Relaxed structures: TaNb6Co6

Biaxial strain was applied to TaNb6Co6 in the (10-10) plane. Positive strain is tensile. Indices refer to the conventional cell of the ordered crystal (R-3m). The atoms and the rest of the lattice relaxed, so that the only stress is the imposed one.

TaNb6Co6 (R-3m), relaxed in r2SCAN (VASP):
{"group": "R-3m", "cell": {"a": 4.956, "c": 25.831}, "sites": [["Co", "18h", 0.0085, 0.5042, 0.4117], ["Nb", "6c", 0, 0, 0.1661], ["Nb", "6c", 0, 0, 0.3466], ["Nb", "6c", 0, 0, 0.45], ["Ta", "3a", 0, 0, 0]]}

TaNb6Co6 (R-3m), -1.5% biaxial strain in the (10-10) plane, relaxed in r2SCAN (VASP):
{"group": "C2/m", "cell": {"a": 8.679, "b": 4.881, "c": 8.956, "beta": 108.74}, "sites": [["Co", "4i", 0.0928, 0, 0.7654], ["Co", "8j", 0.1648, 0.2559, 0.2354], ["Nb", "4i", 0.0495, 0.5, 0.6495], ["Nb", "4i", 0.1545, 0.5, 0.9602], ["Nb", "4i", 0.166, 0, 0.4982], ["Ta", "2a", 0, 0, 0]]}

TaNb6Co6 (R-3m), -1.5% biaxial strain in the (10-10) plane, relaxed in PBEsol (VASP):
{"group": "C2/m", "cell": {"a": 8.614, "b": 4.843, "c": 8.917, "beta": 108.66}, "sites": [["Co", "4i", 0.0926, 0, 0.7651], ["Co", "8j", 0.165, 0.2557, 0.2358], ["Nb", "4i", 0.0493, 0.5, 0.6493], ["Nb", "4i", 0.1544, 0.5, 0.9602], ["Nb", "4i", 0.1661, 0, 0.4985], ["Ta", "2a", 0, 0, 0]]}

TaNb6Co6 (R-3m), -0.75% biaxial strain in the (10-10) plane, relaxed in r2SCAN (VASP):
{"group": "C2/m", "cell": {"a": 8.631, "b": 4.918, "c": 9.015, "beta": 108.56}, "sites": [["Co", "4i", 0.0927, 0, 0.7651], ["Co", "8j", 0.1643, 0.2561, 0.2353], ["Nb", "4i", 0.0498, 0.5, 0.6498], ["Nb", "4i", 0.1539, 0.5, 0.9601], ["Nb", "4i", 0.1661, 0, 0.4983], ["Ta", "2a", 0, 0, 0]]}

TaNb6Co6 (R-3m), -0.75% biaxial strain in the (10-10) plane, relaxed in PBEsol (VASP):
{"group": "C2/m", "cell": {"a": 8.564, "b": 4.88, "c": 8.976, "beta": 108.49}, "sites": [["Co", "4i", 0.0925, 0, 0.7648], ["Co", "8j", 0.1644, 0.2559, 0.2356], ["Nb", "4i", 0.0496, 0.5, 0.6495], ["Nb", "4i", 0.1538, 0.5, 0.96], ["Nb", "4i", 0.1662, 0, 0.4986], ["Ta", "2a", 0, 0, 0]]}

TaNb6Co6 (R-3m), +0.75% biaxial strain in the (10-10) plane, relaxed in r2SCAN (VASP):
{"group": "C2/m", "cell": {"a": 8.538, "b": 4.993, "c": 9.132, "beta": 108.2}, "sites": [["Co", "4i", 0.0924, 0, 0.7645], ["Co", "8j", 0.1634, 0.2566, 0.2351], ["Nb", "4i", 0.0502, 0.5, 0.6504], ["Nb", "4i", 0.1529, 0.5, 0.9602], ["Nb", "4i", 0.1661, 0, 0.4983], ["Ta", "2a", 0, 0, 0]]}

TaNb6Co6 (R-3m), +0.75% biaxial strain in the (10-10) plane, relaxed in PBEsol (VASP):
{"group": "C2/m", "cell": {"a": 8.47, "b": 4.954, "c": 9.093, "beta": 108.14}, "sites": [["Co", "4i", 0.0921, 0, 0.7642], ["Co", "8j", 0.1634, 0.2564, 0.2353], ["Nb", "4i", 0.0502, 0.5, 0.65], ["Nb", "4i", 0.1528, 0.5, 0.9599], ["Nb", "4i", 0.1662, 0, 0.4987], ["Ta", "2a", 0, 0, 0]]}

TaNb6Co6 (R-3m), +1.5% biaxial strain in the (10-10) plane, relaxed in r2SCAN (VASP):
{"group": "C2/m", "cell": {"a": 8.493, "b": 5.03, "c": 9.19, "beta": 108.01}, "sites": [["Co", "4i", 0.0922, 0, 0.7642], ["Co", "8j", 0.163, 0.2569, 0.2349], ["Nb", "4i", 0.0504, 0.5, 0.6507], ["Nb", "4i", 0.1525, 0.5, 0.9602], ["Nb", "4i", 0.166, 0, 0.4983], ["Ta", "2a", 0, 0, 0]]}

TaNb6Co6 (R-3m), +1.5% biaxial strain in the (10-10) plane, relaxed in PBEsol (VASP):
{"group": "C2/m", "cell": {"a": 8.424, "b": 4.991, "c": 9.151, "beta": 107.95}, "sites": [["Co", "4i", 0.0918, 0, 0.7637], ["Co", "8j", 0.163, 0.2567, 0.2352], ["Nb", "4i", 0.0504, 0.5, 0.6503], ["Nb", "4i", 0.1524, 0.5, 0.96], ["Nb", "4i", 0.1662, 0, 0.4988], ["Ta", "2a", 0, 0, 0]]}

TaNb6Co6 (R-3m), +1.5% biaxial strain in the (10-10) plane, other dimensions held, relaxed in r2SCAN (VASP):
{"group": "C2/m", "cell": {"a": 8.583, "b": 5.03, "c": 9.196, "beta": 108.13}, "sites": [["Co", "4i", 0.0923, 0, 0.7644], ["Co", "8j", 0.1634, 0.2566, 0.2351], ["Nb", "4i", 0.0504, 0.5, 0.6509], ["Nb", "4i", 0.1531, 0.5, 0.9609], ["Nb", "4i", 0.1661, 0, 0.4984], ["Ta", "2a", 0, 0, 0]]}

TaNb6Co6 (R-3m), +1.5% biaxial strain in the (10-10) plane, other dimensions held, relaxed in PBEsol (VASP):
{"group": "C2/m", "cell": {"a": 8.516, "b": 4.991, "c": 9.157, "beta": 108.06}, "sites": [["Co", "4i", 0.092, 0, 0.764], ["Co", "8j", 0.1634, 0.2564, 0.2354], ["Nb", "4i", 0.0503, 0.5, 0.6504], ["Nb", "4i", 0.153, 0.5, 0.9605], ["Nb", "4i", 0.1662, 0, 0.4988], ["Ta", "2a", 0, 0, 0]]}
